Crystal record: Pb3Hf3N8 (Imm2)

This crystal was derived from Ge3Si3N8 (Imm2; itself made from Ge3N4 by substitution) by replacing Ge by Zr, then replacing Si by Hf, then replacing Zr by Pb.

How was it computed?
Structure relaxed by PBE in our DFT code. Also run on that structure: the hybrid HSE06 (our DFT code). Relaxed separately: the machine-learned potential PET-OMAD-S and r2SCAN (our DFT code).

Computing times, on virtual CPUs of a shared Intel Xeon (Granite Rapids) server
Method | k-points | One run
PBE (our DFT code) | 7×7×7 | 4.2 min on 2 CPUs
r2SCAN (our DFT code) | 7×7×7 | 2 min on 4 CPUs
HSE06 (our DFT code) | 4×4×4 | 1.9 min on 8 CPUs
PET-OMAD-S | n/a | under 1 s on 1 CPU
One run is the wall time to compute the 14-atom cell from scratch, at fixed geometry with those k-points, plus any analysis of its bands, orbitals and charges, which differs between methods.

Spin-orbit coupling is left out of the properties listed below, though the crystal holds Pb.

Where are the atoms?
The crystal is orthorhombic, Imm2 (No. 44), with a = 6.582 Å, b = 6.587 Å, c = 9.525 Å. Its sites are N 4d (0, 0.253, 0.112), 4c (0.219, 0, 0.873), 4d (0, 0.236, 0.644), 4c (0.267, 0, 0.368); Hf 4d (0, 0.254, 0.878), 2a (0, 0, 0.249); Pb 4c (0.251, 0, 0.625), 2b (0, 1/2, 0.499).

What does the calculation predict?
Property | Method and value
Band gap (eV) | PBE gives 0.00, HSE06 gives 0.64, r2SCAN gives 0.25
Formation energy (eV/atom) | PBE gives −0.180, PET-OMAD-S gives −0.356, r2SCAN gives −0.392
Volume per atom (Å³) | PBE gives 14.75, PET-OMAD-S gives 14.17, r2SCAN gives 14.36
Bulk modulus (GPa) | PBE gives 150
Shear modulus (GPa) | PBE gives 66
Debye temperature from elasticity (K) | PBE gives 346
Highest TO phonon at Γ (cm⁻¹) | PBE gives 710, PET-OMAD-S gives 735

It has no band gap in PBE. In VASP, PBE gives a formation energy of −0.241 eV/atom.

What is known of its stability?
At 0 K, PBE finds no imaginary vibration at the zone centre, though PET-OMAD-S finds it unstable against strain.